Relaxed structures: CoNi3Si4

In CoNi3Si4, one Co atom in 4 was replaced by Mn, Zn or Pt. All runs used one cell of 32 atoms, in which the atoms and the lattice relaxed.

CoNi3Si4 (R3), relaxed in PBEsol (VASP):
{"group": "R3", "cell": {"a": 6.288, "c": 7.663}, "sites": [["Co", "3a", 0, 0, 0.8508], ["Ni", "9b", 0.102, 0.6993, 0.0494], ["Si", "3a", 0, 0, 0.1512], ["Si", "9b", 0.0401, 0.2701, 0.6166]]}

Mn substituting for Co in CoNi3Si4 (R3), 1 in 4, relaxed in PBEsol (VASP):
{"group": "R3", "cell": {"a": 12.576, "c": 7.679}, "sites": [["Co", "9b", 0.1658, 0.8324, 0.1838], ["Mn", "3a", 0, 0, 0.8544], ["Ni", "9b", 0.0144, 0.6315, 0.3824], ["Ni", "9b", 0.0162, 0.1315, 0.383], ["Ni", "9b", 0.0344, 0.2196, 0.7142], ["Ni", "9b", 0.1804, 0.4629, 0.7164], ["Si", "3a", 0, 0, 0.1523], ["Si", "9b", 0.0005, 0.5011, 0.1506], ["Si", "9b", 0.0513, 0.854, 0.9477], ["Si", "9b", 0.0527, 0.3549, 0.9502], ["Si", "9b", 0.135, 0.115, 0.6191], ["Si", "9b", 0.1469, 0.6986, 0.9502]]}

Zn substituting for Co in CoNi3Si4 (R3), 1 in 4, relaxed in PBEsol (VASP):
{"group": "R3", "cell": {"a": 12.656, "c": 7.761}, "sites": [["Co", "9b", 0.0005, 0.4986, 0.8529], ["Ni", "9b", 0.0174, 0.1362, 0.3799], ["Ni", "9b", 0.0185, 0.6316, 0.3863], ["Ni", "9b", 0.036, 0.2113, 0.7183], ["Ni", "9b", 0.1867, 0.4684, 0.716], ["Si", "3a", 0, 0, 0.1602], ["Si", "9b", 0.0483, 0.351, 0.9503], ["Si", "9b", 0.0562, 0.8485, 0.9585], ["Si", "9b", 0.1419, 0.1214, 0.5995], ["Si", "9b", 0.1456, 0.6982, 0.9507], ["Si", "9b", 0.1683, 0.3382, 0.4865], ["Zn", "3a", 0, 0, 0.8427]]}

Pt substituting for Co in CoNi3Si4 (R3), 1 in 4, relaxed in PBEsol (VASP):
{"group": "R3", "cell": {"a": 12.674, "c": 7.723}, "sites": [["Co", "9b", 0.1656, 0.3336, 0.1852], ["Ni", "9b", 0.0168, 0.1353, 0.3832], ["Ni", "9b", 0.0178, 0.6327, 0.384], ["Ni", "9b", 0.0353, 0.2186, 0.7133], ["Ni", "9b", 0.184, 0.4654, 0.7207], ["Pt", "3a", 0, 0, 0.849], ["Si", "3a", 0, 0, 0.1658], ["Si", "9b", 0.0502, 0.3515, 0.9498], ["Si", "9b", 0.0569, 0.8489, 0.9531], ["Si", "9b", 0.1402, 0.1207, 0.6046], ["Si", "9b", 0.1464, 0.6967, 0.9489], ["Si", "9b", 0.1673, 0.3359, 0.4856]]}
